Relaxed structures: Mg2HgZn3Te6

In Mg2HgZn3Te6, one Te atom in 18 (site 1 of 6) was replaced by Cl, As or Br. All runs used one cell of 36 atoms, in which the atoms and the lattice relaxed.

Cl substituting for Te (site 1 of 6) in Mg2HgZn3Te6 (P3m1), 1 in 18, relaxed in PBEsol:
36
Lattice="0.0006 7.7422 0.0162 -6.7053 3.8706 -0.0162 0.0786 0.0454 21.5348" pbc="T T T"
Te -2.154 6.497 0.808
Te -4.46 2.62 0.883
Te -6.665 6.438 0.883
Mg -2.231 1.301 1.889
Mg -4.367 5.219 1.868
Mg -6.692 9.028 1.889
Te -2.197 1.31 4.647
Te -4.427 5.185 4.635
Te -6.667 9.053 4.647
Zn -6.667 3.891 5.414
Zn -2.199 3.891 5.429
Zn -4.433 7.761 5.429
Te -2.205 3.88 8.058
Te -4.446 7.761 8.058
Te 0.022 7.753 8.08
Zn 0.031 2.59 8.789
Zn -2.222 6.458 8.79
Zn -4.445 10.343 8.789
Te 0.031 2.59 11.432
Te -2.279 6.425 11.434
Te -4.445 10.343 11.432
Hg 0.001 5.195 12.385
Hg -2.204 9.014 12.385
Hg -4.504 5.14 12.541
Te -0.007 5.233 15.24
Te -2.175 8.989 15.24
Te -4.554 5.111 15.374
Mg -2.214 3.847 16.054
Mg -4.479 7.77 16.054
Mg -0.07 7.7 16.474
Te -2.094 3.966 18.885
Cl -0.194 7.629 18.9
Te -4.316 7.815 18.885
Zn -2.182 6.481 19.733
Zn -3.935 2.434 19.902
Zn -6.563 6.985 19.902

Cl substituting for Te (site 1 of 6) in Mg2HgZn3Te6 (P3m1), 1 in 18, relaxed in r2SCAN:
36
Lattice="0.0034 7.8036 0.0185 -6.7598 3.8988 -0.0185 0.0901 0.052 21.6819" pbc="T T T"
Te -2.166 6.55 0.823
Te -4.483 2.639 0.898
Te -6.712 6.499 0.898
Mg -2.234 1.312 1.893
Mg -4.399 5.26 1.867
Mg -6.736 9.109 1.893
Te -4.457 5.227 4.641
Te -2.211 1.321 4.656
Te -6.717 9.125 4.656
Zn -6.717 3.922 5.441
Zn -2.212 3.924 5.46
Zn -4.463 7.823 5.46
Te -2.218 3.913 8.104
Te -4.475 7.823 8.104
Te 0.029 7.817 8.127
Zn -4.477 2.624 8.836
Zn -6.721 6.511 8.836
Zn -2.234 6.51 8.856
Te 0.045 2.605 11.516
Te -2.289 6.479 11.518
Te -4.477 10.436 11.516
Hg 0.011 5.234 12.459
Hg -2.217 9.092 12.459
Hg -4.526 5.187 12.661
Te 0.001 5.259 15.362
Te -2.2 9.072 15.362
Te -4.575 5.159 15.526
Mg -2.221 3.879 16.176
Mg -4.507 7.838 16.176
Mg -0.072 7.759 16.547
Te -2.101 3.993 19.024
Cl -0.227 7.669 18.973
Te -4.348 7.884 19.024
Zn -2.207 6.526 19.876
Zn -3.926 2.438 20.057
Zn -6.607 7.081 20.057

As substituting for Te (site 1 of 6) in Mg2HgZn3Te6 (P3m1), 1 in 18, relaxed in PBEsol:
{"group": "P31m", "cell": {"a": 7.587, "c": 21.85}, "sites": [["As", "1a", 0, 0, 0.881], ["Hg", "3c", 0, 0.6671, 0.5834], ["Mg", "1a", 0, 0, 0.7636], ["Mg", "2b", "1/3", "2/3", 0.7572], ["Mg", "3c", 0, 0.6673, 0.085], ["Te", "1a", 0, 0, 0.3724], ["Te", "2b", "1/3", "2/3", 0.3724], ["Te", "2b", "1/3", "2/3", 0.8839], ["Te", "3c", 0, 0.3334, 0.0377], ["Te", "3c", 0, 0.3337, 0.5299], ["Te", "3c", 0, 0.6665, 0.2139], ["Te", "3c", 0, 0.6701, 0.7091], ["Zn", "1a", 0, 0, 0.2512], ["Zn", "2b", "1/3", "2/3", 0.2513], ["Zn", "3c", 0, 0.3054, 0.9157], ["Zn", "3c", 0, 0.3334, 0.4095]]}

As substituting for Te (site 1 of 6) in Mg2HgZn3Te6 (P3m1), 1 in 18, relaxed in r2SCAN:
{"group": "P31m", "cell": {"a": 7.647, "c": 21.974}, "sites": [["As", "1a", 0, 0, 0.1194], ["Hg", "3c", 0, 0.3326, 0.4157], ["Mg", "1a", 0, 0, 0.2364], ["Mg", "2b", "1/3", "2/3", 0.2428], ["Mg", "3c", 0, 0.3331, 0.9159], ["Te", "1a", 0, 0, 0.628], ["Te", "2b", "1/3", "2/3", 0.1167], ["Te", "2b", "1/3", "2/3", 0.6279], ["Te", "3c", 0, 0.3303, 0.2897], ["Te", "3c", 0, 0.3335, 0.7871], ["Te", "3c", 0, 0.6662, 0.4699], ["Te", "3c", 0, 0.6671, 0.9616], ["Zn", "1a", 0, 0, 0.7495], ["Zn", "2b", "1/3", "2/3", 0.7493], ["Zn", "3c", 0, 0.6666, 0.5906], ["Zn", "3c", 0, 0.6962, 0.084]]}

Br substituting for Te (site 1 of 6) in Mg2HgZn3Te6 (P3m1), 1 in 18, relaxed in PBEsol:
36
Lattice="0 7.72 0 -6.6858 3.86 0 0.0001 0.0001 21.608" pbc="T T T"
Te -0.004 2.544 0.871
Te -2.207 6.449 0.869
Te -4.487 10.309 0.871
Mg -0.005 5.118 1.896
Mg -4.435 5.162 1.896
Mg -2.259 9.021 1.896
Te -4.461 5.147 4.663
Te -0.006 5.143 4.663
Te -2.237 9.007 4.663
Zn -0.006 7.719 5.45
Zn -2.235 3.859 5.452
Zn -4.464 7.719 5.452
Te -2.235 3.859 8.082
Te -4.464 7.719 8.082
Te -0.006 7.719 8.085
Zn -0.006 2.574 8.824
Zn -2.236 6.432 8.824
Zn -4.462 10.292 8.824
Te -0.006 2.589 11.464
Te -2.249 6.424 11.464
Te -4.449 10.284 11.464
Hg -4.486 5.133 12.484
Hg -0.006 5.172 12.484
Hg -2.212 8.993 12.484
Te -4.513 5.117 15.326
Te -0.005 5.205 15.326
Te -2.183 8.977 15.326
Mg -2.234 3.86 16.164
Mg -4.462 7.72 16.164
Mg -0.005 7.72 16.44
Te -2.233 3.863 18.981
Te -4.459 7.72 18.981
Br -0.007 7.719 19.095
Zn -0.004 2.782 19.897
Zn -2.4 6.337 19.893
Zn -4.281 10.19 19.897

Br substituting for Te (site 1 of 6) in Mg2HgZn3Te6 (P3m1), 1 in 18, relaxed in r2SCAN:
36
Lattice="0.0001 7.7822 0.0015 -6.7396 3.891 -0.0015 0.0073 0.0042 21.7522" pbc="T T T"
Te -0.006 2.568 0.889
Te -2.228 6.499 0.878
Te -4.521 10.388 0.889
Mg -4.472 5.203 1.89
Mg -0.009 5.164 1.898
Mg -2.274 9.088 1.898
Te -2.249 1.301 4.67
Te -4.49 5.193 4.666
Te 0 5.188 4.671
Zn 0.001 0.003 5.479
Zn -2.247 3.894 5.481
Zn -4.493 7.785 5.481
Te 0 0.003 8.128
Te -2.246 3.894 8.126
Te -4.493 7.785 8.126
Zn -4.492 2.597 8.888
Zn 0.001 2.598 8.889
Zn -2.248 6.487 8.89
Te 0 2.604 11.546
Te -2.259 6.481 11.547
Te -4.487 10.376 11.546
Hg -4.51 5.181 12.587
Hg -0.002 5.207 12.571
Hg -2.233 9.073 12.571
Te -4.548 5.159 15.466
Te -0.01 5.235 15.452
Te -2.214 9.051 15.452
Mg -2.254 3.886 16.277
Mg -4.504 7.783 16.277
Mg -0.017 7.775 16.532
Te -2.243 3.902 19.11
Te -4.485 7.784 19.11
Br -0.037 7.764 19.178
Zn -2.41 6.394 20.025
Zn 0.003 2.867 20.053
Zn -4.257 10.247 20.053
